Relaxed structures from a DFT study of Cu on Ge's site in GeSe (Pnma)

They can include metastable forms and reference structures, such as a clean host or a free molecule. Learned potentials proposed many of the starting structures, and made any amorphous part.

A periodic cell (CuGe23Se24, charge -1), relaxed in r2SCAN+rVV10 with forces of up to 0.13 eV/Å left:
48
Lattice="0 -3.7969 -9.0978 0 -11.3908 0 -10.9665 0 -4.5489" pbc="T T T"
Cu -8.858 -14.222 -12.521
Se -9.272 -8.508 -11.461
Se -9.388 -12.241 -11.389
Se -9.449 -4.781 -11.396
Ge -6.934 -12.247 -10.864
Ge -6.96 -4.72 -10.904
Ge -6.792 -8.489 -10.83
Ge -1.363 -12.369 -9.612
Ge -1.334 -8.557 -9.61
Ge -1.353 -4.747 -9.62
Se -7.098 -6.593 -9.159
Se -7.181 -2.812 -9.207
Se -7.147 -10.363 -9.119
Se -3.823 -4.799 -9.058
Se -3.836 -12.385 -9.041
Se -3.815 -8.585 -9.043
Ge -9.625 -10.406 -8.598
Ge -9.578 -6.649 -8.608
Ge -9.623 -2.816 -8.596
Ge -4.194 -10.496 -7.368
Ge -4.199 -6.702 -7.376
Ge -4.186 -2.911 -7.364
Se -9.291 -12.301 -6.916
Se -9.335 -8.523 -6.867
Se -9.309 -4.736 -6.929
Se -1.701 -6.674 -6.763
Se -1.693 -2.868 -6.786
Se -1.712 -10.459 -6.745
Ge -6.801 -12.31 -6.376
Ge -6.83 -8.469 -6.377
Ge -6.851 -4.688 -6.274
Ge -1.344 -12.375 -5.093
Ge -1.356 -8.56 -5.064
Ge -1.309 -4.756 -5.117
Se -7.013 -10.393 -4.791
Se -7.157 -6.615 -4.625
Se -7.194 -2.774 -4.632
Se -3.813 -12.409 -4.513
Se -3.814 -8.571 -4.486
Se -3.794 -4.799 -4.487
Ge -9.611 -6.643 -4.011
Ge -9.662 -2.806 -4.015
Ge -4.23 -10.507 -2.854
Ge -4.165 -6.688 -2.805
Ge -4.15 -2.912 -2.822
Se -1.726 -10.464 -2.217
Se -1.684 -6.669 -2.189
Se -1.67 -2.862 -2.195

A periodic cell (CuGe23Se24, charge +1), relaxed in r2SCAN+rVV10 with forces of up to 0.12 eV/Å left:
48
Lattice="0 -3.7969 -9.0978 0 -11.3908 0 -10.9665 0 -4.5489" pbc="T T T"
Ge -9.719 -6.667 -13.092
Cu -9.172 -14.223 -12.496
Se -9.163 -8.531 -11.466
Se -9.211 -12.186 -11.419
Se -9.3 -4.851 -11.414
Ge -6.732 -12.225 -10.778
Ge -6.648 -8.462 -10.767
Ge -6.796 -4.714 -10.794
Ge -1.353 -8.593 -9.65
Ge -1.355 -12.397 -9.642
Ge -1.344 -4.775 -9.639
Se -7.19 -2.77 -9.151
Se -7.111 -10.34 -9.077
Se -7.094 -6.578 -9.085
Se -3.816 -12.413 -9.021
Se -3.811 -8.618 -9.02
Se -3.807 -4.829 -9.011
Ge -9.607 -10.371 -8.683
Ge -9.595 -6.604 -8.689
Ge -9.68 -2.787 -8.668
Ge -4.148 -10.535 -7.341
Ge -4.149 -6.748 -7.343
Ge -4.158 -2.941 -7.346
Se -9.379 -12.271 -6.993
Se -9.387 -8.481 -6.966
Se -9.383 -4.703 -7.004
Se -1.684 -10.471 -6.719
Se -1.688 -6.69 -6.713
Se -1.683 -2.877 -6.746
Ge -6.922 -4.659 -6.356
Ge -6.945 -12.272 -6.336
Ge -6.907 -8.494 -6.336
Ge -1.379 -12.372 -5.058
Ge -1.361 -4.765 -5.059
Ge -1.391 -8.576 -5.017
Se -7.248 -10.398 -4.738
Se -7.183 -6.585 -4.692
Se -7.247 -2.771 -4.695
Se -3.872 -12.396 -4.529
Se -3.886 -8.618 -4.517
Se -3.846 -4.797 -4.509
Ge -9.649 -6.613 -4.024
Ge -4.242 -6.718 -2.855
Ge -4.212 -2.902 -2.85
Ge -4.252 -10.516 -2.835
Se -1.768 -10.494 -2.222
Se -1.767 -6.692 -2.209
Se -1.74 -2.887 -2.209

A periodic cell (CuGe23Se24, charge -3), relaxed in r2SCAN+rVV10 with forces of up to 0.10 eV/Å left:
48
Lattice="0 -3.7969 -9.0978 0 -11.3908 0 -10.9665 0 -4.5489" pbc="T T T"
Cu -10.027 -14.216 -12.968
Ge -9.844 -10.401 -12.995
Ge -9.841 -6.614 -12.998
Se -9.406 -12.29 -11.396
Se -9.402 -4.731 -11.383
Se -9.283 -8.503 -11.319
Ge -6.933 -12.298 -10.957
Ge -6.918 -4.666 -10.958
Ge -6.742 -8.483 -10.831
Se -7.058 -10.421 -9.181
Se -7.053 -6.554 -9.168
Se -7.166 -2.794 -9.229
Se -3.314 -12.457 -9.063
Se -3.781 -8.601 -9.07
Se -3.32 -4.744 -9.009
Ge -9.57 -10.399 -8.83
Ge -9.562 -6.589 -8.824
Ge -9.653 -2.811 -8.715
Ge -3.996 -10.616 -7.476
Ge -4.017 -6.598 -7.43
Ge -4.026 -2.906 -7.433
Se -9.316 -8.512 -7.088
Se -9.352 -12.287 -7.046
Se -9.391 -4.712 -7.035
Se -1.64 -10.464 -6.624
Se -1.672 -6.7 -6.608
Se -1.695 -2.907 -6.494
Ge -6.962 -4.685 -6.303
Ge -6.924 -12.205 -6.217
Ge -6.919 -8.541 -6.249
Ge -1.434 -12.4 -4.91
Ge -1.487 -8.552 -4.913
Se -7.594 -10.382 -4.649
Se -7.368 -6.598 -4.648
Se -4.078 -4.838 -4.612
Ge -1.544 -4.791 -4.64
Se -7.362 -2.789 -4.631
Se -3.93 -12.336 -4.446
Se -3.973 -8.666 -4.445
Ge -4.232 -2.943 -2.868
Ge -4.247 -6.713 -2.823
Ge -4.047 -10.529 -2.607
Se -1.477 -10.468 -2.385
Se -1.799 -6.675 -2.372
Se -1.791 -2.944 -2.419
Ge -1.386 -4.786 -0.77
Ge -0.602 -8.953 -0.557
Ge -0.485 -0.563 -0.575

A periodic cell (CuGe23Se24, charge -2, net moment 1 μB), relaxed in r2SCAN+rVV10 with forces of up to 0.14 eV/Å left:
48
Lattice="0 -3.7969 -9.0978 0 -11.3908 0 -10.9665 0 -4.5489" pbc="T T T"
Ge -9.75 -10.435 -13.05
Ge -9.751 -6.574 -13.043
Cu -10.479 -14.234 -12.757
Se -9.458 -12.286 -11.394
Se -9.328 -8.502 -11.427
Se -9.422 -4.725 -11.396
Ge -6.973 -12.28 -11.002
Ge -6.93 -4.646 -11.026
Ge -6.808 -8.472 -10.895
Se -7.122 -2.788 -9.288
Se -7.08 -10.392 -9.221
Se -7.038 -6.568 -9.224
Se -3.692 -8.607 -9.054
Se -3.446 -12.456 -9.039
Se -3.39 -4.761 -9.031
Ge -9.569 -10.403 -8.768
Ge -9.532 -6.577 -8.803
Ge -9.583 -2.816 -8.742
Ge -4.031 -10.57 -7.436
Ge -4.012 -6.655 -7.419
Ge -4.03 -2.93 -7.419
Se -9.32 -12.315 -7.075
Se -9.313 -8.482 -7.059
Se -9.31 -4.71 -7.04
Se -1.642 -10.475 -6.656
Se -1.642 -6.685 -6.617
Se -1.657 -2.912 -6.523
Ge -6.897 -4.687 -6.297
Ge -6.929 -12.152 -6.198
Ge -6.932 -8.581 -6.223
Ge -1.387 -12.362 -4.936
Ge -1.424 -8.583 -4.94
Ge -1.446 -4.831 -4.735
Se -7.762 -10.387 -4.649
Se -7.298 -6.596 -4.641
Se -7.297 -2.778 -4.647
Se -3.882 -12.397 -4.463
Se -3.921 -8.625 -4.457
Se -3.962 -4.828 -4.5
Ge -4.139 -6.727 -2.757
Ge -4.093 -2.938 -2.762
Ge -4.125 -10.533 -2.738
Se -1.57 -10.449 -2.374
Se -1.654 -6.712 -2.311
Se -1.617 -2.901 -2.337
Ge -1.253 -4.793 -0.713
Ge -0.827 -0.659 -0.554
Ge -0.893 -8.855 -0.537

A periodic cell (CuGe23Se24, net moment 1 μB), relaxed in r2SCAN+rVV10 with forces of up to 0.12 eV/Å left:
48
Lattice="0 -3.7969 -9.0978 0 -11.3908 0 -10.9665 0 -4.5489" pbc="T T T"
Cu -9.028 -14.212 -12.511
Se -9.239 -8.515 -11.479
Se -9.301 -12.203 -11.41
Se -9.359 -4.831 -11.428
Ge -6.863 -4.728 -10.862
Ge -6.84 -12.234 -10.817
Ge -6.751 -8.488 -10.819
Ge -1.348 -12.372 -9.618
Ge -1.344 -8.569 -9.627
Ge -1.356 -4.763 -9.605
Se -7.186 -2.804 -9.193
Se -7.131 -10.352 -9.097
Se -7.096 -6.597 -9.139
Se -3.824 -12.397 -9.036
Se -3.817 -8.594 -9.035
Se -3.832 -4.81 -9.042
Ge -9.612 -10.397 -8.612
Ge -9.577 -6.641 -8.642
Ge -9.642 -2.809 -8.613
Ge -4.183 -10.513 -7.363
Ge -4.198 -6.721 -7.365
Ge -4.187 -2.919 -7.363
Se -9.318 -4.734 -6.963
Se -9.31 -12.295 -6.939
Se -9.334 -8.508 -6.899
Se -1.701 -2.856 -6.771
Se -1.704 -10.45 -6.746
Se -1.712 -6.675 -6.745
Ge -6.837 -12.3 -6.355
Ge -6.838 -8.484 -6.343
Ge -6.851 -4.682 -6.316
Ge -1.357 -12.354 -5.09
Ge -1.366 -8.555 -5.057
Ge -1.334 -4.747 -5.101
Se -7.135 -10.405 -4.759
Se -7.142 -6.602 -4.65
Se -7.18 -2.787 -4.66
Se -3.827 -12.389 -4.502
Se -3.83 -8.579 -4.483
Se -3.804 -4.789 -4.492
Ge -9.609 -6.62 -4.041
Ge -9.659 -2.845 -4.045
Ge -4.202 -10.499 -2.826
Ge -4.182 -6.688 -2.816
Ge -4.166 -2.903 -2.828
Se -1.715 -10.477 -2.202
Se -1.702 -6.678 -2.198
Se -1.692 -2.861 -2.193

A periodic cell (CuGe23Se24, charge +1), relaxed in r2SCAN+rVV10:
48
Lattice="0 -3.7969 -9.0978 0 -11.3908 0 -10.9665 0 -4.5489" pbc="T T T"
Cu -9.169 -14.232 -12.471
Se -9.225 -8.53 -11.48
Se -9.275 -12.198 -11.408
Se -9.335 -4.87 -11.414
Ge -6.72 -8.485 -10.851
Ge -6.828 -4.721 -10.881
Ge -6.804 -12.231 -10.845
Ge -1.321 -12.362 -9.635
Ge -1.324 -8.577 -9.646
Ge -1.305 -4.764 -9.631
Se -7.068 -6.592 -9.162
Se -7.175 -2.79 -9.223
Se -7.109 -10.348 -9.131
Se -3.801 -12.404 -9.043
Se -3.798 -8.604 -9.04
Se -3.79 -4.814 -9.039
Ge -9.533 -6.634 -8.67
Ge -9.576 -10.391 -8.638
Ge -9.618 -2.807 -8.629
Ge -4.213 -10.523 -7.381
Ge -4.218 -6.728 -7.389
Ge -4.184 -2.924 -7.381
Se -9.281 -12.286 -6.969
Se -9.287 -4.734 -6.992
Se -9.288 -8.499 -6.941
Se -1.748 -10.439 -6.727
Se -1.751 -6.673 -6.723
Se -1.722 -2.849 -6.749
Ge -6.841 -12.284 -6.288
Ge -6.815 -8.508 -6.282
Ge -6.831 -4.675 -6.318
Ge -1.384 -12.336 -5.079
Ge -1.356 -4.747 -5.086
Ge -1.416 -8.549 -5.034
Se -7.238 -10.413 -4.698
Se -7.147 -6.591 -4.656
Se -7.202 -2.799 -4.657
Se -3.841 -12.378 -4.469
Se -3.873 -8.591 -4.456
Se -3.815 -4.772 -4.478
Ge -9.628 -6.623 -4.044
Ge -9.697 -2.872 -4.035
Ge -4.186 -10.499 -2.774
Ge -4.216 -6.677 -2.814
Ge -4.161 -2.895 -2.804
Se -1.699 -10.471 -2.218
Se -1.729 -6.679 -2.211
Se -1.682 -2.865 -2.205

A periodic cell (CuGe23Se24, net moment 1 μB), relaxed in r2SCAN+rVV10:
48
Lattice="0 -3.7969 -9.0978 0 -11.3908 0 -10.9665 0 -4.5489" pbc="T T T"
Cu -9.155 -14.251 -12.471
Se -9.256 -8.533 -11.453
Se -9.313 -12.21 -11.382
Se -9.345 -4.883 -11.385
Ge -6.854 -12.254 -10.821
Ge -6.781 -8.503 -10.796
Ge -6.858 -4.742 -10.809
Ge -1.284 -12.412 -9.623
Ge -1.291 -8.598 -9.604
Ge -1.319 -4.804 -9.596
Se -7.188 -2.806 -9.175
Se -7.129 -10.38 -9.09
Se -7.093 -6.618 -9.102
Se -3.775 -12.436 -9.038
Se -3.783 -8.633 -9.041
Se -3.803 -4.844 -9.041
Ge -9.605 -10.417 -8.56
Ge -9.576 -6.639 -8.578
Ge -9.637 -2.822 -8.575
Ge -4.159 -10.545 -7.38
Ge -4.165 -6.758 -7.361
Ge -4.152 -2.942 -7.366
Se -9.278 -12.316 -6.902
Se -9.306 -8.525 -6.865
Se -9.288 -4.732 -6.913
Se -1.693 -10.495 -6.735
Se -1.693 -6.703 -6.728
Se -1.682 -2.896 -6.745
Ge -6.811 -12.283 -6.27
Ge -6.808 -8.512 -6.277
Ge -6.815 -4.698 -6.273
Ge -1.339 -12.397 -5.068
Ge -1.332 -8.602 -5.056
Ge -1.327 -4.783 -5.066
Se -7.194 -10.409 -4.669
Se -7.13 -6.609 -4.613
Se -7.164 -2.802 -4.611
Se -3.811 -12.425 -4.479
Se -3.798 -8.616 -4.46
Se -3.785 -4.83 -4.454
Ge -9.61 -6.636 -4.018
Ge -9.653 -2.862 -4.025
Ge -4.161 -10.534 -2.796
Ge -4.111 -6.735 -2.773
Ge -4.129 -2.935 -2.785
Se -1.674 -10.519 -2.2
Se -1.64 -6.706 -2.187
Se -1.647 -2.905 -2.181

A periodic cell (CuGe23Se24, charge -2, net moment 1 μB), relaxed in r2SCAN+rVV10:
48
Lattice="0 -3.7969 -9.0978 0 -11.3908 0 -10.9665 0 -4.5489" pbc="T T T"
Ge -9.716 -10.445 -13.068
Ge -9.725 -6.573 -13.054
Cu -10.712 -14.231 -12.502
Se -9.453 -12.298 -11.409
Se -9.312 -8.508 -11.434
Se -9.428 -4.72 -11.402
Ge -6.967 -12.303 -11.006
Ge -6.931 -4.646 -11.028
Ge -6.802 -8.483 -10.898
Se -7.119 -2.796 -9.284
Se -7.078 -10.402 -9.226
Se -7.035 -6.565 -9.24
Se -3.45 -12.42 -9.005
Se -3.681 -8.57 -9.03
Se -3.412 -4.726 -8.995
Ge -9.511 -6.601 -8.754
Ge -9.548 -10.412 -8.707
Ge -9.568 -2.806 -8.691
Ge -4.029 -10.524 -7.401
Ge -4.007 -6.636 -7.376
Ge -4.065 -2.892 -7.392
Se -9.254 -12.317 -7.021
Se -9.255 -8.496 -7.014
Se -9.281 -4.715 -7.008
Se -1.639 -10.438 -6.63
Se -1.633 -6.646 -6.581
Se -1.704 -2.875 -6.431
Ge -6.869 -4.684 -6.262
Ge -6.828 -12.173 -6.201
Ge -6.838 -8.578 -6.222
Ge -1.371 -12.295 -4.882
Ge -1.397 -8.542 -4.918
Se -7.576 -10.391 -4.655
Ge -1.429 -4.821 -4.659
Se -7.254 -6.606 -4.623
Se -7.259 -2.774 -4.614
Se -3.942 -4.79 -4.455
Se -3.86 -12.356 -4.427
Se -3.893 -8.585 -4.434
Ge -4.126 -10.483 -2.717
Ge -4.122 -6.695 -2.723
Ge -4.078 -2.896 -2.724
Se -1.571 -10.42 -2.324
Se -1.641 -6.674 -2.281
Se -1.602 -2.866 -2.298
Ge -1.236 -4.761 -0.676
Ge -0.915 -8.85 -0.455
Ge -0.889 -0.61 -0.474

A periodic cell (CuGe23Se24, charge -3), relaxed in r2SCAN+rVV10 with forces of up to 0.11 eV/Å left:
48
Lattice="0 -3.7969 -9.0978 0 -11.3908 0 -10.9665 0 -4.5489" pbc="T T T"
Ge -9.822 -10.383 -12.987
Ge -9.795 -6.603 -13.002
Cu -10.174 -14.219 -12.867
Se -9.402 -12.265 -11.374
Se -9.382 -4.722 -11.368
Se -9.255 -8.477 -11.315
Ge -6.924 -12.278 -10.964
Ge -6.894 -4.637 -10.967
Ge -6.718 -8.463 -10.815
Se -7.027 -10.405 -9.167
Se -7.015 -6.526 -9.161
Se -7.123 -2.773 -9.231
Se -3.306 -12.438 -9.037
Se -3.748 -8.581 -9.048
Se -3.294 -4.712 -8.983
Ge -9.534 -10.38 -8.8
Ge -9.525 -6.567 -8.814
Ge -9.605 -2.787 -8.706
Ge -3.962 -10.585 -7.444
Ge -3.977 -6.587 -7.403
Ge -3.991 -2.877 -7.393
Se -9.29 -8.485 -7.071
Se -9.325 -12.275 -7.038
Se -9.354 -4.685 -7.022
Se -1.602 -10.444 -6.606
Se -1.635 -6.678 -6.587
Se -1.661 -2.894 -6.451
Ge -6.928 -4.673 -6.285
Ge -6.912 -12.171 -6.188
Ge -6.906 -8.54 -6.222
Ge -1.397 -12.373 -4.883
Ge -1.451 -8.532 -4.897
Se -7.644 -10.366 -4.627
Se -7.343 -6.582 -4.632
Se -4.05 -4.822 -4.602
Ge -1.512 -4.784 -4.593
Se -7.319 -2.773 -4.611
Se -3.899 -12.317 -4.436
Se -3.946 -8.641 -4.442
Ge -4.21 -2.927 -2.857
Ge -4.233 -6.691 -2.815
Ge -4.029 -10.501 -2.614
Se -1.47 -10.445 -2.368
Se -1.784 -6.662 -2.358
Se -1.768 -2.929 -2.406
Ge -1.358 -4.777 -0.757
Ge -0.643 -8.934 -0.511
Ge -0.568 -0.573 -0.532

A periodic cell (CuGe23Se24, charge -3), relaxed in r2SCAN+rVV10 with forces of up to 0.11 eV/Å left:
48
Lattice="0 -3.7969 -9.0978 0 -11.3908 0 -10.9665 0 -4.5489" pbc="T T T"
Ge -9.786 -10.392 -12.993
Ge -9.788 -6.599 -12.99
Cu -10.309 -14.218 -12.795
Se -9.413 -12.276 -11.374
Se -9.399 -4.715 -11.37
Se -9.271 -8.493 -11.323
Ge -6.932 -12.27 -10.957
Ge -6.91 -4.638 -10.97
Ge -6.747 -8.464 -10.826
Se -7.046 -10.396 -9.166
Se -7.023 -6.536 -9.172
Se -7.141 -2.773 -9.239
Se -3.343 -12.456 -9.036
Se -3.756 -8.597 -9.049
Se -3.325 -4.715 -8.985
Ge -9.549 -10.378 -8.775
Ge -9.531 -6.562 -8.801
Ge -9.614 -2.786 -8.691
Ge -3.978 -10.6 -7.442
Ge -3.98 -6.6 -7.404
Ge -4.004 -2.886 -7.389
Se -9.294 -8.472 -7.052
Se -9.319 -12.273 -7.025
Se -9.356 -4.688 -7.008
Se -1.602 -10.463 -6.631
Se -1.631 -6.677 -6.593
Se -1.655 -2.907 -6.458
Ge -6.924 -4.664 -6.275
Ge -6.897 -12.155 -6.179
Ge -6.892 -8.55 -6.221
Ge -1.389 -12.372 -4.895
Ge -1.443 -8.549 -4.922
Se -7.642 -10.361 -4.623
Se -7.318 -6.586 -4.63
Se -4.058 -4.822 -4.599
Ge -1.524 -4.792 -4.573
Se -7.312 -2.757 -4.609
Se -3.889 -12.326 -4.444
Se -3.94 -8.649 -4.443
Ge -4.204 -2.934 -2.855
Ge -4.229 -6.698 -2.823
Ge -4.046 -10.51 -2.641
Se -1.484 -10.444 -2.352
Se -1.78 -6.682 -2.364
Se -1.76 -2.929 -2.404
Ge -1.364 -4.793 -0.764
Ge -0.69 -8.928 -0.49
Ge -0.632 -0.587 -0.514

A periodic cell (CuGe47Se48, charge -1), relaxed in r2SCAN+rVV10:
96
Lattice="-10.9665 0 9.0978 10.9665 0 9.0978 0 11.3908 9.0978" pbc="T T T"
Se -1.634 0.952 2.279
Ge -1.345 2.848 3.977
Se 3.835 0.956 4.509
Ge 1.351 0.957 5.057
Ge 1.349 4.784 5.077
Ge -4.141 0.954 6.273
Se 1.603 2.864 6.765
Se 1.606 6.675 6.81
Se -1.639 0.955 6.854
Se -1.638 4.757 6.852
Ge 4.098 2.858 7.336
Ge -1.345 2.855 8.549
Ge -1.358 6.652 8.556
Se -6.98 0.958 8.957
Se 3.841 0.957 9.037
Se -3.841 2.865 9.112
Se 7.098 2.855 9.137
Se 3.84 4.748 9.051
Se -3.866 6.645 9.13
Ge 1.343 0.954 9.618
Ge 1.342 4.748 9.63
Ge 1.347 8.581 9.657
Cu -8.908 0.957 10.237
Ge -4.188 0.959 10.788
Ge 6.833 0.959 10.85
Ge -4.146 4.745 10.827
Ge 6.812 4.753 10.834
Ge -4.154 8.543 10.829
Se 1.615 2.844 11.324
Se 1.607 6.63 11.325
Se -1.66 0.952 11.399
Se -9.449 2.92 11.396
Se -1.643 4.746 11.405
Se -1.654 8.541 11.399
Se 1.518 10.389 11.396
Ge -6.973 2.888 11.9
Ge 4.111 2.85 11.912
Ge 4.096 6.637 11.915
Ge -6.872 6.663 11.92
Ge 3.998 10.413 11.902
Ge -1.375 2.84 13.101
Ge -1.363 6.647 13.101
Ge -1.344 10.453 13.08
Se 3.848 0.949 13.61
Se 3.829 4.741 13.608
Se -7.117 4.786 13.647
Se 3.854 8.512 13.648
Se -7.143 8.563 13.611
Se -3.874 2.851 13.682
Se 7.109 2.854 13.677
Se -3.863 6.647 13.683
Se 7.104 6.656 13.685
Se -3.858 10.446 13.674
Ge 1.349 0.958 14.211
Ge 1.323 4.718 14.212
Ge 1.351 8.516 14.171
Ge -4.144 0.955 15.383
Ge -4.14 4.748 15.383
Ge 6.822 4.746 15.379
Ge -4.145 8.555 15.379
Ge 6.825 8.556 15.383
Se 1.631 2.837 15.916
Se 1.608 6.624 15.904
Se 1.601 10.436 15.861
Se -1.648 0.955 15.964
Se -1.638 4.744 15.959
Se -1.637 8.543 15.951
Se 9.329 8.556 15.96
Ge 4.149 2.858 16.428
Ge -6.816 10.445 16.429
Ge 4.092 10.445 16.431
Ge 4.098 6.62 16.473
Ge -6.869 6.679 16.475
Ge -1.347 10.445 17.648
Ge -1.36 2.857 17.672
Ge -1.359 6.649 17.654
Ge 9.604 10.444 17.675
Se 3.839 8.549 18.144
Se 3.851 4.723 18.179
Se -3.866 6.649 18.229
Se -7.112 8.577 18.179
Se -3.842 10.441 18.213
Se 7.099 10.45 18.24
Ge 1.344 8.551 18.729
Ge 1.344 4.723 18.753
Ge -4.148 8.555 19.921
Se 1.606 6.668 20.424
Se 1.612 10.456 20.424
Se -1.653 4.764 20.497
Se -1.645 8.554 20.501
Ge 4.111 10.445 21.005
Ge -1.365 6.656 22.2
Ge -1.374 10.456 22.201
Se -3.875 10.451 22.777
Ge 1.318 8.582 23.318
Se 1.633 10.469 25.012

A periodic cell (CuGe47Se48, charge -2, net moment 1 μB), relaxed in r2SCAN+rVV10:
96
Lattice="-10.9665 0 9.0978 10.9665 0 9.0978 0 11.3908 9.0978" pbc="T T T"
Cu 0.166 0.947 1.076
Se -1.756 0.944 2.583
Ge -1.386 2.912 4.164
Se 3.833 0.939 4.407
Ge 1.366 0.942 5.007
Ge 1.359 4.75 5.009
Ge -4.155 0.94 6.346
Se 1.632 2.846 6.718
Se 1.63 6.637 6.759
Se -1.641 0.938 6.882
Se -1.643 4.751 6.869
Ge 4.128 2.853 7.287
Ge -1.322 6.71 8.503
Ge -1.357 2.862 8.567
Se 3.889 0.94 8.989
Se 3.88 4.728 9.013
Se -7.169 0.939 9.067
Se 7.341 2.766 9.134
Se -3.859 2.867 9.108
Se -3.832 6.699 9.116
Ge 1.382 0.942 9.587
Ge 1.374 4.731 9.592
Ge 1.319 8.57 9.652
Ge -4.209 0.941 10.776
Ge 6.763 0.941 10.771
Ge 6.89 4.658 10.803
Ge -4.128 4.788 10.808
Ge -4.075 8.617 10.795
Se -9.502 2.835 11.309
Se 1.634 2.829 11.289
Se 1.615 6.608 11.301
Se 1.468 10.445 11.308
Se -1.669 0.941 11.372
Se -1.635 4.757 11.392
Se -1.627 8.55 11.467
Ge -7.022 2.814 11.75
Ge 3.948 10.456 11.751
Ge 4.136 2.842 11.894
Ge -6.857 6.647 11.873
Ge 4.113 6.625 11.878
Ge -1.37 2.842 13.074
Ge -1.377 6.618 13.152
Ge -1.391 10.369 13.265
Se -7.123 4.729 13.533
Se 3.846 8.542 13.537
Se 3.868 0.94 13.586
Se -3.866 2.848 13.645
Se 3.839 4.728 13.585
Se -7.124 8.543 13.582
Se -3.886 6.645 13.663
Se 7.077 6.63 13.667
Se 7.073 2.857 13.754
Se -3.896 10.414 13.753
Ge 1.362 8.517 14.106
Ge 1.367 0.942 14.185
Ge 1.327 4.703 14.2
Ge -4.102 0.944 15.35
Ge -4.053 4.731 15.381
Ge 6.8 4.77 15.419
Ge -4.169 8.496 15.419
Ge 6.917 8.545 15.383
Se -1.57 0.945 15.791
Se 1.631 10.428 15.812
Se 1.664 2.82 15.887
Se -1.574 4.737 15.89
Se 1.631 6.634 15.861
Se 9.394 8.538 15.884
Se -1.647 8.518 15.967
Ge 4.12 6.602 16.441
Ge -6.848 6.673 16.441
Ge 4.125 10.421 16.382
Ge 4.193 2.767 16.538
Ge -6.775 10.506 16.535
Ge -1.321 6.566 17.605
Ge -1.04 2.565 17.663
Ge -1.36 10.413 17.666
Ge 9.938 10.725 17.666
Se 3.878 8.544 18.111
Se 3.845 4.728 18.174
Se -3.832 6.58 18.222
Se -7.123 8.546 18.173
Se -3.862 10.406 18.209
Se 7.349 10.513 18.23
Ge 1.32 4.702 18.744
Ge 1.372 8.541 18.689
Ge -4.129 8.484 19.915
Se 1.613 6.665 20.395
Se 1.632 10.447 20.388
Se -1.635 8.517 20.498
Se -1.625 4.722 20.564
Ge 4.134 10.432 20.988
Ge -1.373 10.437 22.178
Ge -1.38 6.66 22.256
Se -3.87 10.434 22.744
Ge 1.333 8.568 23.291
Se 1.662 10.455 24.98

A periodic cell (CuGe23Se24, charge -1), relaxed in r2SCAN+rVV10:
48
Lattice="0 -3.7969 -9.0978 0 -11.3908 0 -10.9665 0 -4.5489" pbc="T T T"
Cu -10.278 -14.213 -11.984
Se -9.298 -8.511 -11.489
Se -9.385 -12.148 -11.37
Se -9.377 -4.882 -11.374
Ge -6.894 -4.673 -10.981
Ge -6.909 -12.278 -10.95
Ge -6.805 -8.475 -10.876
Ge -1.269 -8.577 -9.62
Se -7.145 -2.798 -9.266
Se -7.096 -10.379 -9.197
Se -7.051 -6.592 -9.195
Se -3.756 -12.389 -9.062
Se -3.699 -4.806 -9.087
Se -3.761 -8.591 -9.048
Ge -9.573 -10.394 -8.656
Ge -9.526 -6.645 -8.682
Ge -9.584 -2.816 -8.654
Ge -4.184 -10.506 -7.381
Ge -4.148 -6.694 -7.397
Ge -4.158 -2.929 -7.445
Se -9.269 -12.317 -6.997
Se -9.255 -4.726 -6.99
Se -9.269 -8.508 -6.931
Se -1.711 -10.462 -6.711
Se -1.686 -6.671 -6.722
Se -1.659 -2.873 -6.693
Ge -6.825 -4.685 -6.294
Ge -6.834 -12.166 -6.204
Ge -6.838 -8.589 -6.212
Ge -1.367 -12.331 -5.015
Ge -1.37 -8.568 -5.027
Ge -1.333 -4.799 -5.022
Se -7.535 -10.399 -4.612
Se -7.175 -6.588 -4.618
Se -7.194 -2.788 -4.631
Se -3.842 -12.406 -4.496
Se -3.858 -8.582 -4.493
Se -3.814 -4.786 -4.465
Ge -9.643 -6.624 -4.039
Ge -9.66 -2.817 -4.041
Ge -4.204 -10.503 -2.823
Ge -4.165 -6.703 -2.795
Ge -4.12 -2.905 -2.772
Se -1.682 -10.449 -2.26
Se -1.653 -6.677 -2.208
Se -1.61 -2.873 -2.21
Ge -1.264 -8.574 -0.559
Ge -1.202 -0.937 -0.585
